Relaxed structures: SbNiO3

One point defect at a time was put into SbNiO3: Sb-on-Ni antisite (site 1 of 2); Sb vacancy (site 1 of 2); Sb vacancy (site 2 of 2). The perfect cell has 40 atoms. Its lattice was held, and the atoms relaxed.

SbNiO3 (R3), spin-polarized, relaxed in r2SCAN:
{"group": "R3", "cell": {"a": 5.279, "c": 14.484}, "sites": [["Ni", "3a", 0, 0, 0.2092], ["Ni", "3a", 0, 0, 0.7196], ["O", "9b", 0.0026, 0.6753, 0.1232], ["O", "9b", 0.0624, 0.3629, 0.2786], ["Sb", "3a", 0, 0, 0.0021], ["Sb", "3a", 0, 0, 0.5177]]}

A neutral Sb-on-Ni antisite (site 1 of 2) in SbNiO3 (R3), 40-atom cell, spin-polarized, relaxed in r2SCAN:
{"group": "R3", "cell": {"a": 10.558, "c": 14.484}, "sites": [["Ni", "3a", 0, 0, 0.2828], ["Ni", "9b", 0.1641, 0.3371, 0.1273], ["Ni", "9b", 0.1662, 0.3453, 0.6086], ["O", "9b", 0.0013, 0.6807, 0.2212], ["O", "9b", 0.0039, 0.1696, 0.8585], ["O", "9b", 0.0057, 0.8401, 0.075], ["O", "9b", 0.0092, 0.1766, 0.2214], ["O", "9b", 0.0412, 0.8113, 0.7161], ["O", "9b", 0.054, 0.376, 0.7177], ["O", "9b", 0.1554, 0.1357, 0.3845], ["O", "9b", 0.1673, 0.499, 0.2069], ["Sb", "3a", 0, 0, 0.0059], ["Sb", "3a", 0, 0, 0.4815], ["Sb", "3a", 0, 0, 0.772], ["Sb", "9b", 0.0096, 0.5112, 0.9956], ["Sb", "9b", 0.1751, 0.3535, 0.8147]]}

A neutral Sb-on-Ni antisite (site 1 of 2) in SbNiO3 (R3), 40-atom cell, spin-polarized, relaxed in PBE:
{"group": "R3", "cell": {"a": 10.667, "c": 14.59}, "sites": [["Ni", "3a", 0, 0, 0.2855], ["Ni", "9b", 0.1644, 0.342, 0.6109], ["Ni", "9b", 0.1654, 0.3358, 0.1272], ["O", "9b", 0.0031, 0.8317, 0.0677], ["O", "9b", 0.0031, 0.6784, 0.218], ["O", "9b", 0.0032, 0.1721, 0.8652], ["O", "9b", 0.0112, 0.1736, 0.2181], ["O", "9b", 0.0415, 0.822, 0.7138], ["O", "9b", 0.0462, 0.3698, 0.7188], ["O", "9b", 0.156, 0.1342, 0.3871], ["O", "9b", 0.1685, 0.4941, 0.2108], ["Sb", "3a", 0, 0, 0.0023], ["Sb", "3a", 0, 0, 0.4836], ["Sb", "3a", 0, 0, 0.7756], ["Sb", "9b", 0.0109, 0.508, 0.9934], ["Sb", "9b", 0.1743, 0.3512, 0.8148]]}

A neutral Sb vacancy (site 1 of 2) in SbNiO3 (R3), 40-atom cell, spin-polarized, relaxed in r2SCAN:
{"group": "R3", "cell": {"a": 10.558, "c": 14.484}, "sites": [["Ni", "3a", 0, 0, 0.2973], ["Ni", "3a", 0, 0, 0.7848], ["Ni", "9b", 0.0021, 0.496, 0.2802], ["Ni", "9b", 0.1735, 0.8141, 0.1174], ["O", "9b", 0.004, 0.1738, 0.22], ["O", "9b", 0.0065, 0.1613, 0.8761], ["O", "9b", 0.0131, 0.6779, 0.2159], ["O", "9b", 0.0136, 0.8319, 0.7185], ["O", "9b", 0.0146, 0.8476, 0.3749], ["O", "9b", 0.0165, 0.3343, 0.7192], ["O", "9b", 0.1522, 0.6824, 0.7243], ["O", "9b", 0.1569, 0.4663, 0.2254], ["Sb", "3a", 0, 0, 0.9973], ["Sb", "9b", 0.1665, 0.3369, 0.3171], ["Sb", "9b", 0.1679, 0.8309, 0.8184]]}

A neutral Sb vacancy (site 1 of 2) in SbNiO3 (R3), 40-atom cell, spin-polarized, relaxed in PBE:
{"group": "R3", "cell": {"a": 10.667, "c": 14.59}, "sites": [["Ni", "3a", 0, 0, 0.298], ["Ni", "3a", 0, 0, 0.7851], ["Ni", "9b", 0.0021, 0.495, 0.2819], ["Ni", "9b", 0.1724, 0.8144, 0.118], ["O", "9b", 0.0043, 0.1698, 0.2213], ["O", "9b", 0.0054, 0.159, 0.8775], ["O", "9b", 0.0108, 0.847, 0.3748], ["O", "9b", 0.0154, 0.8355, 0.7177], ["O", "9b", 0.016, 0.6765, 0.2146], ["O", "9b", 0.0176, 0.337, 0.7191], ["O", "9b", 0.1509, 0.6808, 0.723], ["O", "9b", 0.1529, 0.4637, 0.2243], ["Sb", "3a", 0, 0, 0.9941], ["Sb", "9b", 0.1666, 0.336, 0.3172], ["Sb", "9b", 0.1684, 0.8303, 0.8189]]}

A neutral Sb vacancy (site 2 of 2) in SbNiO3 (R3), 40-atom cell, spin-polarized, relaxed in r2SCAN:
{"group": "R3", "cell": {"a": 10.558, "c": 14.484}, "sites": [["Ni", "3a", 0, 0, 0.2845], ["Ni", "3a", 0, 0, 0.797], ["Ni", "9b", 0.0021, 0.5061, 0.7799], ["Ni", "9b", 0.1735, 0.3594, 0.6171], ["O", "9b", 0.004, 0.8302, 0.7197], ["O", "9b", 0.0065, 0.8452, 0.3758], ["O", "9b", 0.0131, 0.3352, 0.7156], ["O", "9b", 0.0136, 0.1817, 0.2182], ["O", "9b", 0.0147, 0.167, 0.8746], ["O", "9b", 0.0165, 0.6822, 0.2189], ["O", "9b", 0.1522, 0.4699, 0.224], ["O", "9b", 0.1569, 0.6906, 0.7251], ["Sb", "3a", 0, 0, 0.497], ["Sb", "9b", 0.1665, 0.8295, 0.8168], ["Sb", "9b", 0.1679, 0.337, 0.3181]]}

A neutral Sb vacancy (site 2 of 2) in SbNiO3 (R3), 40-atom cell, spin-polarized, relaxed in PBE:
{"group": "R3", "cell": {"a": 10.667, "c": 14.59}, "sites": [["Ni", "3a", 0, 0, 0.2848], ["Ni", "3a", 0, 0, 0.7977], ["Ni", "9b", 0.0021, 0.5072, 0.7816], ["Ni", "9b", 0.1724, 0.358, 0.6177], ["O", "9b", 0.0043, 0.8345, 0.721], ["O", "9b", 0.0054, 0.8464, 0.3772], ["O", "9b", 0.0108, 0.1638, 0.8745], ["O", "9b", 0.0154, 0.1799, 0.2174], ["O", "9b", 0.016, 0.3395, 0.7143], ["O", "9b", 0.0175, 0.6806, 0.2188], ["O", "9b", 0.1509, 0.4701, 0.2227], ["O", "9b", 0.153, 0.6892, 0.724], ["Sb", "3a", 0, 0, 0.4938], ["Sb", "9b", 0.1666, 0.8306, 0.8169], ["Sb", "9b", 0.1684, 0.3381, 0.3186]]}
